Relaxed structures from a DFT study of W on C's site in SiC (F-43m)

They can include metastable forms and reference structures, such as a clean host or a free molecule. Learned potentials proposed many of the starting structures, and made any amorphous part.

A periodic cell (C35Si36W), relaxed in DD-RSH-CAM:
72
Lattice="0 -4.3567 8.7134 8.7134 0 4.3567 -4.3567 8.7134 0" pbc="T T T"
C -1.053 3.242 1.076
Si 0.14 2.032 2.035
Si -2.152 4.329 2.182
Si 2.17 4.393 2.2
Si -0.025 6.547 2.19
Si 2.346 -0.023 2.503
C -1.041 1.081 3.249
C 1.111 3.24 3.229
C 1.092 -1.123 3.349
C -1.089 5.434 3.275
C 3.245 5.462 3.291
C 1.072 7.625 3.28
C 3.376 1.143 3.428
Si 3.886 8.523 4.161
Si -2.144 2.182 4.339
Si -0.005 4.316 4.336
Si -0.001 0.013 4.382
Si 4.418 0.007 4.44
Si 2.188 2.224 4.386
Si 6.513 2.214 4.362
Si 4.341 4.374 4.371
Si -2.168 6.504 4.397
Si 2.098 6.473 4.377
C 1.089 1.127 5.441
C -1.094 3.262 5.444
C 3.275 -1.087 5.464
C 5.487 1.107 5.493
C 3.267 3.3 5.477
C -3.292 5.444 5.463
C 1.035 5.404 5.46
C 5.441 5.433 5.474
C 3.134 7.523 5.493
Si 2.184 0.049 6.507
Si -0.008 2.193 6.541
Si 4.363 2.202 6.547
Si -2.202 4.361 6.495
Si 4.366 6.546 6.549
Si -0.005 -2.17 6.551
Si 4.341 -2.179 6.557
Si 6.539 0.007 6.576
Si 2.168 4.372 6.555
C 5.432 -1.079 7.641
C 1.081 -1.008 7.585
C -1.1 1.108 7.628
C 3.269 1.113 7.621
C -3.311 3.241 7.614
C 1.074 3.277 7.631
C 5.455 3.273 7.635
C -1.114 5.44 7.628
C 3.259 5.463 7.638
Si 6.528 -2.157 8.725
Si 2.326 -1.87 8.677
Si -0.013 0.024 8.721
Si 4.399 0.077 8.715
Si -2.202 2.134 8.739
Si 2.162 2.185 8.71
Si 0.002 4.379 8.715
Si 4.345 4.362 8.711
W 1.584 -3.932 9.154
C 5.39 -3.234 9.78
C 7.616 -1.073 9.821
C 3.352 -0.93 9.843
C 1.07 1.111 9.812
C 5.47 1.138 9.805
C -1.093 3.278 9.804
C 3.24 3.277 9.791
Si 2.091 4.363 10.828
Si 4.335 -2.149 10.902
Si 6.525 0.023 10.9
Si 4.328 2.183 10.881
C 7.47 -3.227 11.875
C 5.431 -1.055 11.991

A periodic cell (C35Si36W, charge +2), relaxed in HSE06:
72
Lattice="0 -4.3567 8.7134 8.7134 0 4.3567 -4.3567 8.7134 0" pbc="T T T"
C -1.064 3.248 1.069
Si 0.078 2.095 2.094
Si -2.16 4.329 2.179
Si 2.172 4.38 2.19
Si -0.001 6.518 2.194
Si 2.369 -0.188 2.572
C 1.108 3.245 3.233
C -1.059 1.076 3.253
C -1.088 5.428 3.27
C 3.259 5.452 3.281
C 1.087 7.617 3.267
C 1.059 -1.173 3.364
C 3.352 1.125 3.356
Si 3.958 8.528 4.171
Si -2.153 2.187 4.342
Si 0.003 4.322 4.337
Si -0.014 0.007 4.377
Si 4.423 0.001 4.411
Si 2.183 2.214 4.364
Si 6.518 2.203 4.36
Si 4.348 4.359 4.365
Si -2.17 6.469 4.409
Si 2.124 6.474 4.363
C 3.273 -1.091 5.444
C 1.086 1.123 5.418
C -1.082 3.263 5.442
C 5.476 1.097 5.475
C 3.269 3.279 5.456
C -3.285 5.42 5.471
C 1.058 5.415 5.456
C 5.446 5.43 5.461
C 3.184 7.543 5.486
Si -0.013 -2.171 6.516
Si 4.362 -2.169 6.533
Si 2.186 0.064 6.475
Si -0.001 2.185 6.532
Si 4.365 2.193 6.54
Si -2.188 4.34 6.494
Si 2.178 4.355 6.542
Si 6.534 0.004 6.565
Si 4.355 6.502 6.551
C 1.057 -0.995 7.536
C 5.436 -1.09 7.634
C -1.095 1.1 7.621
C 3.272 1.099 7.616
C 1.084 3.265 7.623
C 5.455 3.267 7.626
C -1.121 5.436 7.638
C 3.258 5.439 7.636
C -3.266 3.274 7.653
Si 2.354 -1.79 8.529
Si 6.535 -2.17 8.712
Si -0.016 0.02 8.712
Si 4.409 0.066 8.712
Si -2.191 2.12 8.725
Si 2.176 2.176 8.708
Si 4.351 4.344 8.708
Si 0.035 4.359 8.706
W 1.627 -3.815 9.265
C 5.416 -3.252 9.782
C 7.608 -1.081 9.807
C 3.34 -0.989 9.828
C 1.079 1.097 9.798
C 5.471 1.132 9.812
C -1.109 3.279 9.798
C 3.257 3.265 9.799
Si 2.122 4.351 10.833
Si 4.373 -2.158 10.896
Si 6.529 0.012 10.896
Si 4.338 2.177 10.885
C 7.524 -3.234 11.9
C 5.438 -1.069 11.985

A periodic cell (C35Si36W, charge +2), relaxed in DD-RSH-CAM:
72
Lattice="0 -4.3567 8.7134 8.7134 0 4.3567 -4.3567 8.7134 0" pbc="T T T"
C -1.066 3.249 1.069
Si 0.075 2.098 2.097
Si -2.161 4.33 2.179
Si 2.172 4.379 2.19
Si -0.001 6.518 2.194
Si 2.372 -0.191 2.571
C 1.108 3.246 3.234
C -1.06 1.076 3.254
C -1.088 5.429 3.271
C 3.258 5.451 3.281
C 1.087 7.618 3.267
C 1.058 -1.173 3.363
C 3.352 1.125 3.355
Si 3.959 8.526 4.168
Si -2.153 2.188 4.343
Si 0.002 4.322 4.338
Si -0.014 0.008 4.377
Si 4.422 0.001 4.411
Si 2.183 2.213 4.364
Si 6.517 2.203 4.361
Si 4.348 4.359 4.365
Si -2.17 6.47 4.409
Si 2.124 6.475 4.363
C 3.272 -1.091 5.445
C 1.086 1.123 5.418
C -1.082 3.263 5.442
C 5.475 1.098 5.476
C 3.269 3.278 5.456
C -3.286 5.42 5.471
C 1.059 5.416 5.455
C 5.446 5.431 5.461
C 3.184 7.543 5.487
Si -0.013 -2.171 6.516
Si 4.362 -2.169 6.532
Si 2.186 0.064 6.475
Si -0.001 2.185 6.532
Si 4.365 2.193 6.54
Si -2.188 4.34 6.495
Si 2.178 4.355 6.542
Si 4.355 6.502 6.55
Si 6.534 0.005 6.565
C 1.057 -0.995 7.537
C 5.436 -1.091 7.634
C -1.094 1.1 7.621
C 3.272 1.099 7.617
C 1.084 3.265 7.623
C 5.454 3.267 7.626
C -1.119 5.434 7.637
C 3.259 5.439 7.635
C -3.265 3.272 7.652
Si 2.356 -1.792 8.527
Si 6.535 -2.17 8.711
Si -0.017 0.02 8.712
Si 4.409 0.066 8.712
Si -2.191 2.12 8.725
Si 2.175 2.176 8.708
Si 4.35 4.345 8.708
Si 0.035 4.36 8.706
W 1.626 -3.815 9.266
C 5.416 -3.252 9.781
C 7.608 -1.081 9.807
C 3.34 -0.989 9.829
C 1.08 1.097 9.798
C 5.47 1.132 9.812
C -1.107 3.277 9.797
C 3.257 3.266 9.799
Si 2.122 4.351 10.833
Si 4.374 -2.158 10.895
Si 6.529 0.012 10.896
Si 4.338 2.177 10.885
C 7.524 -3.234 11.9
C 5.438 -1.069 11.985
